Relaxed structures: In3GaP4

In In3GaP4, one P atom in 16 (site 3 of 4) was replaced by S, Ge or As. All runs used one cell of 32 atoms, in which the atoms and the lattice relaxed.

In3GaP4 (Pm), relaxed in r2SCAN+D3(BJ):
{"group": "Pm", "cell": {"a": 6.694, "b": 4.06, "c": 7.058, "beta": 90.02}, "sites": [["Ga", "1b", 0.5001, 0.5, 0.1663], ["In", "1a", 0.4997, 0, 0.6661], ["In", "1a", 0.998, 0, 0.3276], ["In", "1b", 0.9995, 0.5, 0.8391], ["P", "1a", 0.1209, 0, 0.6644], ["P", "1a", 0.6157, 0, 0.3181], ["P", "1b", 0.1461, 0.5, 0.1681], ["P", "1b", 0.62, 0.5, 0.8504]]}

S substituting for P (site 3 of 4) in In3GaP4 (Pm), 1 in 16, relaxed in r2SCAN:
32
Lattice="-6.7154 0 -7.0862 6.7294 0 -7.0995 -6.7224 -8.2025 0.0066" pbc="T T T"
P -5.72 -6.138 -12.97
P -2.577 -4.104 -11.936
In -0.021 0 -11.94
P -5.893 -4.099 -9.473
In -3.341 -4.098 -9.469
P 0.83 -4.103 -9.48
In -3.363 0 -9.463
S 0.826 0 -9.465
In 3.467 0 -9.472
P -9.28 -6.159 -8.153
In -6.745 -6.089 -8.195
In -0.001 -6.148 -8.228
In -6.724 -2.055 -8.221
In -0.023 -2.113 -8.202
P -2.558 -2.043 -8.16
P -2.562 -6.141 -8.147
P -5.727 -6.169 -5.89
Ga -10.065 -6.143 -5.899
Ga -3.339 -6.148 -5.897
P -5.727 -2.064 -5.878
Ga -3.342 -2.06 -5.906
Ga 3.383 -2.055 -5.903
P 0.996 -2.034 -5.896
P -2.597 0 -4.855
In -6.74 -4.116 -4.772
P -2.584 -4.099 -4.843
In -0.018 -4.086 -4.779
In -0.025 0 -4.763
P 4.142 0 -4.835
In -3.348 -4.104 -2.376
P 0.802 0 -2.369
P -2.569 -2.062 -1.055

S substituting for P (site 3 of 4) in In3GaP4 (Pm), 1 in 16, relaxed in PBEsol:
32
Lattice="-6.6839 0 -7.0561 6.6975 0 -7.0689 -6.6907 -8.1638 0.0064" pbc="T T T"
P -5.696 -6.108 -12.914
P -2.566 -4.083 -11.884
In -0.021 0 -11.884
P -5.863 -4.077 -9.435
In -3.323 -4.077 -9.43
P 0.828 -4.087 -9.442
In -3.348 0 -9.424
S 0.825 0 -9.426
In 3.451 0 -9.432
In -6.71 -6.062 -8.163
In -0.002 -6.119 -8.19
In -0.019 -2.102 -8.169
In -6.693 -2.045 -8.184
P -9.235 -6.132 -8.121
P -2.55 -6.11 -8.114
P -2.545 -2.032 -8.128
Ga -10.016 -6.113 -5.875
P -5.702 -6.142 -5.862
Ga -3.322 -6.119 -5.87
P -5.702 -2.056 -5.851
Ga -3.325 -2.051 -5.881
P 0.989 -2.022 -5.869
Ga 3.368 -2.044 -5.877
In -6.711 -4.098 -4.753
P -2.573 -4.08 -4.821
In -0.02 -4.066 -4.759
P -2.589 0 -4.835
P 4.121 0 -4.813
In -0.031 0 -4.74
In -3.329 -4.087 -2.367
P 0.798 0 -2.358
P -2.557 -2.054 -1.051

S substituting for P (site 3 of 4) in In3GaP4 (Pm), 1 in 16, relaxed in r2SCAN+D3(BJ):
32
Lattice="-6.6843 0 -7.05 6.7004 0 -7.0652 -6.6923 -8.1646 0.0076" pbc="T T T"
P -5.691 -6.109 -12.903
P -2.564 -4.084 -11.877
In -0.019 0 -11.881
P -5.864 -4.08 -9.426
In -3.324 -4.078 -9.423
P 0.828 -4.085 -9.434
In -3.348 0 -9.417
S 0.826 0 -9.419
In 3.453 0 -9.427
In -6.713 -6.062 -8.154
In -0.001 -6.119 -8.185
In -0.021 -2.102 -8.162
In -6.694 -2.046 -8.177
P -9.237 -6.132 -8.112
P -2.551 -6.112 -8.106
P -2.545 -2.033 -8.119
Ga -10.018 -6.114 -5.867
P -5.698 -6.142 -5.859
Ga -3.322 -6.12 -5.864
Ga -3.326 -2.051 -5.875
P 0.994 -2.023 -5.866
Ga 3.37 -2.045 -5.872
P -5.699 -2.055 -5.846
P -2.572 -4.08 -4.82
In -0.019 -4.066 -4.757
P -2.587 0 -4.832
P 4.125 0 -4.812
In -6.711 -4.099 -4.749
In -0.028 0 -4.74
In -3.332 -4.086 -2.365
P 0.798 0 -2.356
P -2.559 -2.052 -1.048

S substituting for P (site 3 of 4) in In3GaP4 (Pm), 1 in 16, relaxed in HSE06:
32
Lattice="-6.7126 0 -7.0963 6.6928 0 -7.0776 -6.7027 -8.2418 -0.0094" pbc="T T T"
P -5.744 -6.168 -12.977
P -2.596 -4.121 -11.937
In -0.042 0 -11.929
P -5.901 -4.118 -9.477
In -3.349 -4.116 -9.472
P 0.802 -4.123 -9.467
In -3.371 0 -9.465
In 3.435 0 -9.45
S 0.794 0 -9.45
P -9.275 -6.189 -8.184
P -2.581 -6.17 -8.161
In -0.023 -6.177 -8.22
In -6.744 -6.115 -8.198
In -6.725 -2.065 -8.23
P -2.573 -2.053 -8.174
In -0.041 -2.127 -8.188
Ga -10.038 -6.173 -5.909
P -5.735 -6.2 -5.895
Ga -3.334 -6.18 -5.891
P -5.734 -2.073 -5.89
Ga -3.335 -2.069 -5.9
Ga 3.369 -2.062 -5.881
P 0.968 -2.042 -5.885
P -2.586 -4.12 -4.85
P -2.605 0 -4.854
In -6.728 -4.133 -4.784
In -0.025 -4.109 -4.774
In -0.036 0 -4.755
P 4.122 0 -4.827
In -3.339 -4.126 -2.385
P 0.793 0 -2.361
P -2.571 -2.072 -1.074

Ge substituting for P (site 3 of 4) in In3GaP4 (Pm), 1 in 16, relaxed in r2SCAN:
32
Lattice="-6.7656 0 -7.121 6.7696 0 -7.1248 -6.7676 -8.1226 0.0019" pbc="T T T"
P -5.771 -6.095 -13.066
P -2.597 -4.063 -11.973
In -0.052 0 -11.931
P -5.941 -4.095 -9.512
In -3.393 -4.085 -9.504
P 0.826 -4.028 -9.514
In -3.375 0 -9.514
Ge 0.845 0 -9.539
In 3.408 0 -9.51
In 0.02 -6.079 -8.273
In -6.748 -2.043 -8.271
P -9.367 -6.075 -8.175
In -6.82 -6.099 -8.22
P -2.525 -6.089 -8.181
P -2.6 -2.048 -8.177
In -0.053 -2.024 -8.222
Ga -3.388 -6.083 -5.955
Ga 3.379 -2.039 -5.957
Ga -10.155 -6.102 -5.928
P -5.773 -6.062 -5.913
P 0.994 -2.061 -5.914
P -5.773 -2.027 -5.943
Ga -3.388 -2.02 -5.93
P -2.599 -4.06 -4.85
P -2.554 0 -4.864
P 4.14 0 -4.883
In -0.023 -4.087 -4.774
In -6.791 -4.035 -4.772
In 0.014 0 -4.802
In -3.395 -4.037 -2.381
P 0.835 0 -2.403
P -2.527 -2.034 -1.058

Ge substituting for P (site 3 of 4) in In3GaP4 (Pm), 1 in 16, relaxed in PBEsol:
32
Lattice="-6.7359 0 -7.0869 6.7395 0 -7.0903 -6.7377 -8.0855 0.0017" pbc="T T T"
P -5.748 -6.068 -13.001
P -2.587 -4.044 -11.915
In -0.061 0 -11.878
P -5.914 -4.079 -9.467
In -3.377 -4.068 -9.459
P 0.823 -4.006 -9.469
In -3.357 0 -9.469
Ge 0.844 0 -9.496
In 3.401 0 -9.465
In -6.793 -6.072 -8.179
In 0.023 -6.05 -8.234
In -6.714 -2.036 -8.232
In -0.056 -2.014 -8.181
P -2.51 -6.062 -8.143
P -9.328 -6.046 -8.137
P -2.59 -2.039 -8.139
Ga -10.11 -6.075 -5.896
Ga -3.374 -6.054 -5.926
P -5.75 -6.032 -5.883
P 0.987 -2.053 -5.885
P -5.75 -2.017 -5.913
Ga -3.372 -2.011 -5.898
Ga 3.364 -2.031 -5.927
P 4.118 0 -4.86
P -2.589 -4.042 -4.826
P -2.541 0 -4.839
In 0.014 0 -4.78
In -0.027 -4.07 -4.75
In -6.765 -4.016 -4.748
In -3.379 -4.017 -2.371
P 0.834 0 -2.393
P -2.512 -2.024 -1.054

Ge substituting for P (site 3 of 4) in In3GaP4 (Pm), 1 in 16, relaxed in r2SCAN+D3(BJ):
32
Lattice="-6.7369 0 -7.0885 6.741 0 -7.0924 -6.7389 -8.0806 0.0019" pbc="T T T"
P -5.745 -6.064 -13.006
P -2.587 -4.042 -11.919
In -0.056 0 -11.878
P -5.916 -4.076 -9.47
In -3.378 -4.065 -9.462
P 0.823 -4.005 -9.472
In -3.359 0 -9.472
Ge 0.843 0 -9.497
In 3.396 0 -9.467
In -6.794 -6.069 -8.181
In 0.02 -6.047 -8.235
In -6.718 -2.033 -8.233
In -0.055 -2.011 -8.182
P -2.513 -6.058 -8.142
P -9.329 -6.043 -8.137
P -2.59 -2.038 -8.139
Ga -10.112 -6.071 -5.899
Ga -3.374 -6.051 -5.927
P -5.747 -6.029 -5.885
P 0.992 -2.052 -5.887
P -5.747 -2.016 -5.916
Ga -3.373 -2.01 -5.901
Ga 3.365 -2.029 -5.929
P 4.121 0 -4.862
In -0.026 -4.067 -4.752
In -6.765 -4.014 -4.75
P -2.589 -4.039 -4.829
P -2.543 0 -4.842
In 0.013 0 -4.781
In -3.38 -4.016 -2.372
P 0.833 0 -2.394
P -2.515 -2.023 -1.052

Ge substituting for P (site 3 of 4) in In3GaP4 (Pm), 1 in 16, relaxed in HSE06:
32
Lattice="-6.761 0 -7.1196 6.7638 0 -7.1222 -6.7624 -8.1339 0.0013" pbc="T T T"
P -5.776 -6.102 -13.062
P -2.595 -4.068 -11.965
In -0.056 0 -11.936
P -5.936 -4.099 -9.51
In -3.389 -4.091 -9.499
P 0.826 -4.035 -9.511
In -3.371 0 -9.509
Ge 0.85 0 -9.538
In 3.417 0 -9.503
In 0.021 -6.088 -8.275
In -6.741 -2.046 -8.274
P -9.364 -6.083 -8.179
In -6.821 -6.101 -8.22
P -2.521 -6.096 -8.184
P -2.601 -2.05 -8.181
In -0.058 -2.033 -8.221
Ga -3.385 -6.091 -5.952
Ga 3.377 -2.043 -5.953
Ga -10.147 -6.111 -5.924
P -5.777 -6.072 -5.912
P 0.985 -2.062 -5.913
P -5.777 -2.032 -5.942
Ga -3.385 -2.023 -5.925
P -2.55 0 -4.858
P 4.136 0 -4.876
P -2.596 -4.066 -4.844
In -0.022 -4.091 -4.773
In -6.785 -4.042 -4.772
In 0.016 0 -4.8
In -3.391 -4.042 -2.378
P 0.836 0 -2.401
P -2.523 -2.038 -1.063

As substituting for P (site 3 of 4) in In3GaP4 (Pm), 1 in 16, relaxed in r2SCAN:
32
Lattice="-6.7351 0 -7.106 6.7368 0 -7.1076 -6.7359 -8.1769 0.0008" pbc="T T T"
P -5.753 -6.127 -13.029
P -2.59 -4.088 -11.95
In -0.034 0 -11.941
P -5.92 -4.087 -9.491
In -3.373 -4.096 -9.478
P 0.816 -4.09 -9.492
In -3.362 0 -9.479
As 0.815 0 -9.492
In 3.427 0 -9.48
In 0.012 -6.132 -8.26
In -6.724 -2.045 -8.259
P -9.311 -6.125 -8.166
In -6.762 -6.09 -8.218
P -2.542 -6.126 -8.167
P -2.575 -2.051 -8.167
In -0.026 -2.087 -8.219
Ga -10.106 -6.132 -5.921
P -5.754 -6.12 -5.898
Ga -3.371 -6.128 -5.93
P 0.982 -2.057 -5.899
P -5.753 -2.05 -5.922
Ga -3.37 -2.044 -5.922
Ga 3.365 -2.049 -5.931
P -2.574 0 -4.854
P 4.132 0 -4.856
In -6.752 -4.079 -4.769
P -2.591 -4.089 -4.843
In -0.016 -4.098 -4.77
In 0 0 -4.786
In -3.374 -4.081 -2.372
P 0.82 0 -2.39
P -2.543 -2.051 -1.06

As substituting for P (site 3 of 4) in In3GaP4 (Pm), 1 in 16, relaxed in PBEsol:
32
Lattice="-6.7036 0 -7.0735 6.7059 0 -7.0757 -6.7047 -8.1429 0.0011" pbc="T T T"
P -5.728 -6.101 -12.968
P -2.579 -4.071 -11.895
In -0.038 0 -11.89
P 0.814 -4.072 -9.45
As 0.813 0 -9.45
P -5.891 -4.071 -9.449
In -3.355 -4.079 -9.437
In -3.343 0 -9.437
In 3.417 0 -9.438
In -6.731 -6.063 -8.179
In 0.014 -6.106 -8.223
In -0.026 -2.08 -8.18
In -6.69 -2.037 -8.222
P -9.268 -6.1 -8.13
P -2.528 -6.1 -8.131
P -2.564 -2.043 -8.131
Ga -10.058 -6.107 -5.891
P -5.729 -6.093 -5.869
Ga -3.354 -6.103 -5.901
P -5.729 -2.042 -5.894
Ga -3.353 -2.036 -5.892
P 0.976 -2.05 -5.87
Ga 3.351 -2.04 -5.903
P -2.58 -4.072 -4.821
P -2.561 0 -4.832
In -0.001 0 -4.765
P 4.11 0 -4.834
In -6.724 -4.061 -4.747
In -0.02 -4.082 -4.749
In -3.356 -4.064 -2.362
P 0.818 0 -2.38
P -2.529 -2.043 -1.056

As substituting for P (site 3 of 4) in In3GaP4 (Pm), 1 in 16, relaxed in r2SCAN+D3(BJ):
32
Lattice="-6.7055 0 -7.0729 6.708 0 -7.0752 -6.7067 -8.137 0.0012" pbc="T T T"
P -5.725 -6.097 -12.968
P -2.578 -4.068 -11.895
In -0.035 0 -11.887
P -5.893 -4.067 -9.448
In -3.357 -4.076 -9.436
P 0.814 -4.07 -9.449
In -3.345 0 -9.436
As 0.813 0 -9.449
In 3.414 0 -9.437
In -6.733 -6.06 -8.179
In 0.012 -6.102 -8.221
In -0.026 -2.077 -8.18
In -6.695 -2.035 -8.22
P -9.27 -6.096 -8.127
P -2.53 -6.096 -8.128
P -2.564 -2.041 -8.128
Ga -10.062 -6.103 -5.891
P -5.727 -6.089 -5.87
Ga -3.356 -6.098 -5.901
P -5.727 -2.04 -5.894
Ga -3.355 -2.034 -5.893
P 0.98 -2.048 -5.871
Ga 3.351 -2.039 -5.902
P -2.58 -4.069 -4.821
P -2.563 0 -4.832
In -0.002 0 -4.765
P 4.113 0 -4.834
In -6.725 -4.058 -4.748
In -0.018 -4.079 -4.749
In -3.358 -4.061 -2.362
P 0.818 0 -2.38
P -2.532 -2.041 -1.054

As substituting for P (site 3 of 4) in In3GaP4 (Pm), 1 in 16, relaxed in HSE06:
32
Lattice="-6.7292 0 -7.1071 6.7302 0 -7.1081 -6.7297 -8.1817 0.0005" pbc="T T T"
P -5.756 -6.131 -13.03
P -2.586 -4.09 -11.947
In -0.033 0 -11.94
P -5.914 -4.089 -9.491
In -3.369 -4.098 -9.48
P 0.816 -4.093 -9.491
In -3.357 0 -9.48
As 0.815 0 -9.491
In 3.425 0 -9.48
In 0.013 -6.136 -8.262
In -6.717 -2.046 -8.262
P -9.302 -6.129 -8.174
In -6.755 -6.092 -8.221
P -2.539 -6.129 -8.175
P -2.573 -2.053 -8.175
In -0.026 -2.089 -8.221
Ga -10.096 -6.136 -5.922
P -5.757 -6.123 -5.899
Ga -3.367 -6.132 -5.931
P -5.756 -2.051 -5.923
P 0.973 -2.059 -5.9
Ga -3.366 -2.046 -5.922
Ga 3.363 -2.05 -5.931
P -2.569 0 -4.85
P 4.129 0 -4.852
In -6.744 -4.081 -4.767
P -2.587 -4.091 -4.839
In -0.015 -4.101 -4.768
In 0.002 0 -4.783
In -3.37 -4.084 -2.372
P 0.821 0 -2.388
P -2.54 -2.052 -1.067
